Relaxed structures: Ta3Nb4N7

In Ta3Nb4N7, every N atom was replaced by C or P. Each began in the structure of Ta3Nb4N7, and the atoms and the lattice relaxed within its symmetry.

Ta3Nb4C7 (C2/m), held on the lattice of Ta3Nb4N7, relaxed in PBEsol (VASP):
{"group": "C2/m", "cell": {"a": 13.389, "b": 3.091, "c": 7.677, "beta": 112.07}, "sites": [["C", "2a", 0, 0, 0], ["C", "4i", 0.0714, 0.5, 0.7141], ["C", "4i", 0.1422, 0, 0.4294], ["C", "4i", 0.2144, 0.5, 0.1406], ["Nb", "4i", 0.0727, 0.5, 0.2149], ["Nb", "4i", 0.2155, 0.5, 0.6423], ["Ta", "2c", 0, 0, 0.5], ["Ta", "4i", 0.1421, 0, 0.9278]]}
